Relaxed structures: BaNiGe

In BaNiGe, one Ge atom in 8 was replaced by Si, In or Sb. All runs used one cell of 24 atoms, in which the atoms and the lattice relaxed.

BaNiGe (Pnma), relaxed in HSE06 (our DFT code):
{"group": "Pnma", "cell": {"a": 5.995, "b": 4.193, "c": 12.041}, "sites": [["Ba", "4c", 0.1196, 0.25, 0.1477], ["Ge", "4c", 0.1193, 0.75, 0.3806], ["Ni", "4c", 0.0967, 0.25, 0.4573]]}

BaNiGe (Pnma), relaxed in HISS (our DFT code):
{"group": "Pnma", "cell": {"a": 5.983, "b": 4.182, "c": 12.036}, "sites": [["Ba", "4c", 0.12, 0.25, 0.1481], ["Ge", "4c", 0.1164, 0.75, 0.3818], ["Ni", "4c", 0.0967, 0.25, 0.4564]]}

Si substituting for Ge in BaNiGe (Pnma), 1 in 8, relaxed in r2SCAN (our DFT code):
24
Lattice="-6.0129 4.168 0.0039 6.0129 4.168 -0.0039 0.0079 -4.168 -12.0403" pbc="T T T"
Ni -3.567 -1.042 -11.552
Ni 2.446 -1.042 -11.556
Ge -3.768 1.042 -10.603
Ge 2.235 1.042 -10.61
Ba -0.706 -1.035 -10.243
Ba -0.706 3.119 -10.243
Ba 2.306 -1.048 -7.812
Ba 2.306 3.132 -7.812
Ge -0.778 5.21 -7.456
Si -0.738 1.042 -7.374
Ni -0.571 -1.016 -6.535
Ni -0.571 3.1 -6.535
Ni 0.567 1.042 -5.542
Ni 0.568 5.21 -5.546
Ge 0.769 -1.043 -4.6
Ge 0.769 3.127 -4.6
Ba -2.298 1.042 -4.226
Ba -2.291 5.21 -4.231
Ba 0.715 1.042 -1.784
Ba 0.712 5.21 -1.789
Ge -2.229 3.126 -1.429
Ge 3.784 3.126 -1.433
Ni -2.436 5.21 -0.485
Ni 3.577 5.21 -0.486

Si substituting for Ge in BaNiGe (Pnma), 1 in 8, relaxed in PBEsol (our DFT code):
24
Lattice="-5.8706 4.1497 0.0049 5.8706 4.1497 -0.0049 0.0099 -4.1497 -11.836" pbc="T T T"
Ni -3.47 -1.038 -11.338
Ni 2.4 -1.037 -11.343
Ge -3.673 1.037 -10.374
Ge 2.195 1.037 -10.38
Ba -0.673 -1.024 -10.077
Ba -0.673 3.099 -10.077
Ba 2.265 -1.044 -7.667
Ba 2.265 3.119 -7.667
Ge 5.113 1.037 -7.384
Si -0.717 1.037 -7.299
Ni -0.551 -1.013 -6.44
Ni -0.551 3.088 -6.44
Ni 0.548 1.037 -5.431
Ni 0.545 5.187 -5.434
Ge 0.748 -1.038 -4.473
Ge 0.748 3.113 -4.473
Ba -2.257 1.037 -4.17
Ba -2.251 5.187 -4.171
Ba 0.682 1.037 -1.742
Ba 0.684 5.187 -1.748
Ge -2.179 3.112 -1.455
Ge 3.692 3.113 -1.46
Ni -2.386 5.187 -0.495
Ni 3.485 5.187 -0.497

Si substituting for Ge in BaNiGe (Pnma), 1 in 8, relaxed in HSE06 (our DFT code):
24
Lattice="-5.9991 4.1815 0.0036 5.9991 4.1815 -0.0036 0.0073 -4.1815 -12.0327" pbc="T T T"
Ni -3.575 -1.046 -11.521
Ni 2.425 -1.045 -11.524
Ge -3.707 1.045 -10.589
Ge 2.289 1.045 -10.591
Ba -0.714 -1.033 -10.244
Ba -0.714 3.124 -10.244
Ba 2.293 -1.052 -7.798
Ba 2.293 3.143 -7.798
Ge -0.72 5.227 -7.458
Si -0.676 1.045 -7.38
Ni -0.579 -1.015 -6.559
Ni -0.579 3.106 -6.559
Ni 0.575 1.045 -5.519
Ni 0.584 5.227 -5.516
Ge 0.708 -1.045 -4.586
Ge 0.708 3.136 -4.586
Ba -2.284 1.045 -4.232
Ba -2.277 5.227 -4.237
Ba 0.721 1.045 -1.774
Ba 0.719 5.227 -1.778
Ge -2.282 3.136 -1.437
Ge 3.717 3.137 -1.441
Ni -2.418 5.227 -0.51
Ni 3.581 5.227 -0.51

In substituting for Ge in BaNiGe (Pnma), 1 in 8, relaxed in r2SCAN (our DFT code):
24
Lattice="-5.994 4.2209 -0.0364 5.994 4.2209 0.0364 -0.074 -4.2209 -12.1584" pbc="T T T"
Ni -3.64 -1.053 -11.685
Ni 2.354 -1.057 -11.649
Ge -3.793 1.055 -10.743
Ge 2.119 1.055 -10.704
Ba -0.782 -1.133 -10.448
Ba -0.782 3.243 -10.448
Ba 2.214 -1.02 -7.9
Ba 2.214 3.131 -7.9
In -0.919 1.055 -7.625
Ge -0.731 5.276 -7.522
Ni -0.54 -1.13 -6.507
Ni -0.54 3.24 -6.507
Ni 0.483 1.055 -5.473
Ni 0.563 5.276 -5.531
Ge -5.222 3.163 -4.643
Ge 0.772 3.168 -4.606
Ba -2.314 5.276 -4.3
Ba -2.344 1.055 -4.239
Ba 0.716 1.055 -1.818
Ba 0.681 5.276 -1.774
Ge -2.244 3.165 -1.462
Ge 3.75 3.167 -1.426
Ni -2.434 5.276 -0.536
Ni 3.536 5.276 -0.49

In substituting for Ge in BaNiGe (Pnma), 1 in 8, relaxed in PBEsol (our DFT code):
24
Lattice="-5.8362 4.2034 -0.0358 5.8362 4.2034 0.0358 -0.0721 -4.2034 -11.9345" pbc="T T T"
Ni 2.318 -1.055 -11.4
Ni -3.519 -1.047 -11.436
Ge -3.642 1.051 -10.464
Ge 2.064 1.051 -10.449
Ba -0.726 -1.15 -10.273
Ba -0.726 3.251 -10.273
Ba 2.176 -1.009 -7.724
Ba 2.176 3.111 -7.724
In -0.874 1.051 -7.583
Ge -0.712 5.254 -7.432
Ni -0.53 -1.116 -6.408
Ni -0.53 3.218 -6.408
Ni 0.454 1.051 -5.373
Ni 0.534 5.254 -5.409
Ge -5.106 3.15 -4.499
Ge 0.73 3.155 -4.463
Ba -2.295 1.051 -4.19
Ba -2.276 5.254 -4.232
Ba 0.677 1.051 -1.781
Ba 0.638 5.254 -1.735
Ge -2.2 3.151 -1.49
Ge 3.636 3.154 -1.454
Ni -2.382 5.254 -0.545
Ni 3.416 5.254 -0.505

In substituting for Ge in BaNiGe (Pnma), 1 in 8, relaxed in HSE06 (our DFT code):
24
Lattice="-5.9641 4.2455 -0.0388 5.9641 4.2455 0.0388 -0.0786 -4.2455 -12.1437" pbc="T T T"
Ni -3.631 -1.058 -11.637
Ni 2.333 -1.065 -11.598
Ge -3.71 1.061 -10.71
Ge 2.149 1.061 -10.662
Ba -0.78 -1.15 -10.458
Ba -0.78 3.273 -10.458
Ba 2.206 -1.027 -7.884
Ba 2.206 3.15 -7.884
In -0.877 1.061 -7.624
Ge -0.642 5.307 -7.539
Ni -0.557 -1.144 -6.534
Ni -0.557 3.266 -6.534
Ni 0.572 5.307 -5.506
Ni 0.484 1.061 -5.428
Ge 0.693 -1.067 -4.598
Ge 0.693 3.189 -4.598
Ba -2.3 5.307 -4.302
Ba -2.342 1.061 -4.231
Ba 0.722 1.061 -1.815
Ba 0.678 5.307 -1.749
Ge -2.289 3.182 -1.47
Ge 3.675 3.187 -1.431
Ni -2.411 5.307 -0.563
Ni 3.521 5.307 -0.509

Sb substituting for Ge in BaNiGe (Pnma), 1 in 8, relaxed in r2SCAN (our DFT code):
24
Lattice="-6.0355 4.1975 -0.0023 6.0355 4.1975 0.0023 -0.0046 -4.1975 -12.1255" pbc="T T T"
Ni -3.598 -1.047 -11.651
Ni 2.437 -1.052 -11.648
Ge -3.796 1.049 -10.712
Ge 2.261 1.049 -10.709
Ba -0.728 -1.095 -10.382
Ba -0.728 3.194 -10.382
Ba 2.252 -1.014 -7.876
Ba 2.252 3.112 -7.876
Sb -0.886 1.049 -7.607
Ge -0.737 5.247 -7.485
Ni -0.56 -1.11 -6.469
Ni -0.56 3.209 -6.469
Ni 0.589 1.049 -5.513
Ni 0.58 5.247 -5.536
Ge -5.22 3.14 -4.594
Ge 0.815 3.156 -4.592
Ba -2.304 1.049 -4.259
Ba -2.292 5.247 -4.25
Ba 0.726 1.049 -1.829
Ba 0.716 5.247 -1.781
Ge -2.243 3.148 -1.438
Ge 3.792 3.148 -1.436
Ni -2.449 5.247 -0.501
Ni 3.591 5.247 -0.511

Sb substituting for Ge in BaNiGe (Pnma), 1 in 8, relaxed in PBEsol (our DFT code):
24
Lattice="-5.8959 4.1788 0.003 5.8959 4.1788 -0.003 0.0061 -4.1788 -11.9116" pbc="T T T"
Ni -3.493 -1.041 -11.421
Ni 2.403 -1.048 -11.424
Ge -3.681 1.045 -10.462
Ge 2.215 1.045 -10.481
Ba -0.682 -1.098 -10.211
Ba -0.682 3.187 -10.211
Ba 2.215 -1.003 -7.722
Ba 2.215 3.093 -7.722
Sb -0.856 1.045 -7.523
Ge -0.723 5.223 -7.399
Ni -0.549 -1.1 -6.372
Ni -0.549 3.189 -6.372
Ni 0.572 1.045 -5.406
Ni 0.567 5.223 -5.428
Ge -5.1 3.126 -4.463
Ge 0.795 3.142 -4.466
Ba -2.254 1.045 -4.199
Ba -2.246 5.223 -4.183
Ba 0.702 1.045 -1.79
Ba 0.688 5.223 -1.741
Ge -2.192 3.134 -1.457
Ge 3.704 3.134 -1.46
Ni -2.394 5.223 -0.502
Ni 3.501 5.223 -0.521

Sb substituting for Ge in BaNiGe (Pnma), 1 in 8, relaxed in HSE06 (our DFT code):
24
Lattice="-6.0326 4.2134 -0.0018 6.0326 4.2134 0.0018 -0.0036 -4.2134 -12.0943" pbc="T T T"
Ni -3.62 -1.051 -11.602
Ni 2.412 -1.055 -11.6
Ge -3.758 1.053 -10.68
Ge 2.286 1.053 -10.68
Ba -0.753 -1.097 -10.357
Ba -0.753 3.203 -10.357
Ba 2.252 -1.027 -7.861
Ba 2.252 3.134 -7.861
Sb -0.861 1.053 -7.575
Ge -0.676 5.267 -7.478
Ni -0.565 -1.115 -6.476
Ni -0.565 3.221 -6.476
Ni 0.609 1.053 -5.482
Ni 0.594 5.267 -5.502
Ge -5.25 3.151 -4.586
Ge 0.783 3.169 -4.584
Ba -2.29 1.053 -4.245
Ba -2.271 5.267 -4.237
Ba 0.741 1.053 -1.815
Ba 0.729 5.267 -1.762
Ge -2.286 3.159 -1.437
Ge 3.747 3.161 -1.436
Ni -2.435 5.267 -0.519
Ni 3.603 5.267 -0.524

Sb substituting for Ge in BaNiGe (Pnma), 1 in 8, relaxed in HISS (our DFT code):
24
Lattice="-6.026 4.201 -0.004 6.026 4.201 0.004 -0.0081 -4.201 -12.0831" pbc="T T T"
Ni 2.4 -1.052 -11.584
Ni -3.626 -1.048 -11.588
Ge -3.751 1.05 -10.689
Ge 2.285 1.05 -10.684
Ba -0.764 -1.094 -10.34
Ba -0.764 3.194 -10.34
Ba 2.247 -1.026 -7.862
Ba 2.247 3.127 -7.862
Sb -0.855 1.05 -7.551
Ge -0.66 5.251 -7.454
Ni -0.564 -1.112 -6.474
Ni -0.564 3.212 -6.474
Ni 0.61 1.05 -5.473
Ni 0.596 5.251 -5.489
Ge 0.771 -1.059 -4.596
Ge 0.771 3.159 -4.596
Ba -2.284 1.05 -4.236
Ba -2.265 5.251 -4.228
Ba 0.743 1.05 -1.818
Ba 0.73 5.251 -1.765
Ge -2.297 3.15 -1.422
Ge 3.729 3.152 -1.418
Ni -2.433 5.251 -0.527
Ni 3.599 5.251 -0.527

Sb substituting for Ge in BaNiGe (Pnma), 1 in 8, relaxed in optB88-vdW (CP2K):
24
Lattice="-6.064 4.2613 -0.0055 6.064 4.2613 0.0055 -0.011 -4.2613 -12.1825" pbc="T T T"
Ni -3.645 -1.062 -11.701
Ni 2.419 -1.069 -11.696
Ge -3.831 1.065 -10.731
Ge 2.246 1.065 -10.728
Ba -0.73 -1.109 -10.477
Ba -0.73 3.24 -10.477
Ba 2.257 -1.032 -7.873
Ba 2.257 3.162 -7.873
Sb -0.904 1.065 -7.689
Ge -0.773 5.327 -7.546
Ni -0.605 -1.125 -6.473
Ni -0.605 3.256 -6.473
Ni 0.638 1.065 -5.558
Ni 0.597 5.327 -5.561
Ge -5.229 3.189 -4.586
Ge 0.834 3.203 -4.581
Ba -2.308 1.065 -4.323
Ba -2.309 5.327 -4.31
Ba 0.729 1.065 -1.812
Ba 0.72 5.327 -1.771
Ge -2.247 3.194 -1.482
Ge 3.817 3.198 -1.477
Ni -2.431 5.327 -0.5
Ni 3.637 5.327 -0.499
